Relaxed structures: TaCr4C5

In TaCr4C5, the spins of the Cr atoms were started parallel, alternating in sign from one plane of Cr to the next, or absent. Indices refer to the conventional cell of the ordered crystal (R-3m). On the cubic axes of the simpler crystal in which Cr and Ta aren't told apart, (11-20) is of the type {110}. The atoms, the lattice and the sizes of the moments relaxed in each state.

TaCr4C5 (started in R-3m), spins alternating (11-20) planes, relaxed in PBEsol (VASP):
{"group": "P2/m", "cell": {"a": 5.094, "b": 2.947, "c": 11.839, "beta": 98.67}, "sites": [["C", "1a", 0, 0, 0], ["C", "1e", 0.5, 0.5, 0], ["C", "2m", 0.2069, 0, 0.6151], ["C", "2m", 0.3938, 0, 0.1915], ["C", "2n", 0.1062, 0.5, 0.8085], ["C", "2n", 0.2931, 0.5, 0.3849], ["Cr", "2m", 0.093, 0, 0.2921], ["Cr", "2m", 0.3073, 0, 0.9076], ["Cr", "2n", 0.1926, 0.5, 0.0927], ["Cr", "2n", 0.4068, 0.5, 0.7079], ["Ta", "1f", 0, 0.5, 0.5], ["Ta", "1g", 0.5, 0, 0.5]]}

TaCr4C5 (R-3m), no spin, relaxed in PBEsol (VASP):
{"group": "R-3m", "cell": {"a": 2.943, "c": 35.022}, "sites": [["C", "3a", 0, 0, 0], ["C", "6c", 0, 0, 0.2052], ["C", "6c", 0, 0, 0.397], ["Cr", "6c", 0, 0, 0.0973], ["Cr", "6c", 0, 0, 0.3032], ["Ta", "3b", 0, 0, 0.5]]}
